Relaxed structures: MnSnSe4

In MnSnSe4, a fraction x of the Mn atoms was replaced by V. Every composition used one cell of 12 atoms with 2 of these sites, and the atoms and the lattice relaxed.

MnSnSe4 (P-1), spin-polarized, relaxed in r2SCAN+rVV10 (our DFT code):
{"group": "P-1", "cell": {"a": 3.724, "b": 6.444, "c": 6.921, "alpha": 64.08, "beta": 74.42, "gamma": 90.0}, "sites": [["Mn", "1a", 0, 0, 0], ["Se", "2i", 0.1262, 0.4316, 0.7474], ["Se", "2i", 0.3791, 0.0321, 0.2422], ["Sn", "1e", 0.5, 0.5, 0]]}

MnSnSe4 (started in P-1), spin-polarized, relaxed in rVV10 (our DFT code) (doubtful: it relaxed to a cell whose proportions differ from the given one's by over 8%):
{"group": "C2/m", "cell": {"a": 13.21, "b": 3.783, "c": 6.666, "beta": 120.28}, "sites": [["Mn", "2a", 0, 0, 0], ["Se", "4i", 0.1251, 0.5, 0.9816], ["Se", "4i", 0.1319, 0, 0.4338], ["Sn", "2d", 0, 0.5, 0.5]]}

MnSnSe4 (started in P-1), spin-polarized, relaxed in BEEF-vdW (VASP):
{"group": "C2/m", "cell": {"a": 14.255, "b": 3.732, "c": 6.565, "beta": 114.5}, "sites": [["Mn", "2a", 0, 0, 0], ["Se", "4i", 0.1117, 0.5, 0.9556], ["Se", "4i", 0.1183, 0, 0.4116], ["Sn", "2d", 0, 0.5, 0.5]]}

MnVSn2Se8 (P-1), spin-polarized, not the ground state, relaxed in rVV10 (our DFT code) (doubtful: it relaxed to a cell whose proportions differ from the given one's by over 8%):
{"group": "P-1", "cell": {"a": 6.846, "b": 6.889, "c": 7.547, "alpha": 106.1, "beta": 105.85, "gamma": 111.69}, "sites": [["Mn", "1b", 0, 0, 0.5], ["Se", "2i", 0.0167, 0.2719, 0.8218], ["Se", "2i", 0.0168, 0.2689, 0.3232], ["Se", "2i", 0.4329, 0.1671, 0.6495], ["Se", "2i", 0.4383, 0.1696, 0.1513], ["Sn", "1e", 0.5, 0.5, 0], ["Sn", "1h", 0.5, 0.5, 0.5], ["V", "1a", 0, 0, 0]]}

MnVSn2Se8 (P-1), spin-polarized, not the ground state, relaxed in BEEF-vdW (VASP) (doubtful: it relaxed to a cell whose proportions differ from the given one's by over 8%):
{"group": "P-1", "cell": {"a": 7.369, "b": 7.522, "c": 7.536, "alpha": 119.59, "beta": 104.39, "gamma": 103.94}, "sites": [["Mn", "1d", 0.5, 0, 0], ["Se", "2i", 0.1507, 0.4238, 0.1841], ["Se", "2i", 0.1752, 0.9655, 0.738], ["Se", "2i", 0.3252, 0.0345, 0.2612], ["Se", "2i", 0.3511, 0.5816, 0.8189], ["Sn", "1g", 0, 0.5, 0.5], ["Sn", "1h", 0.5, 0.5, 0.5], ["V", "1a", 0, 0, 0]]}

VSnSe4 (P-1), spin-polarized, relaxed in r2SCAN+rVV10 (our DFT code):
{"group": "P-1", "cell": {"a": 3.617, "b": 6.6, "c": 6.938, "alpha": 117.62, "beta": 105.09, "gamma": 90.01}, "sites": [["Se", "2i", 0.1293, 0.8173, 0.259], ["Se", "2i", 0.3748, 0.7223, 0.7495], ["Sn", "1e", 0.5, 0.5, 0], ["V", "1a", 0, 0, 0]]}
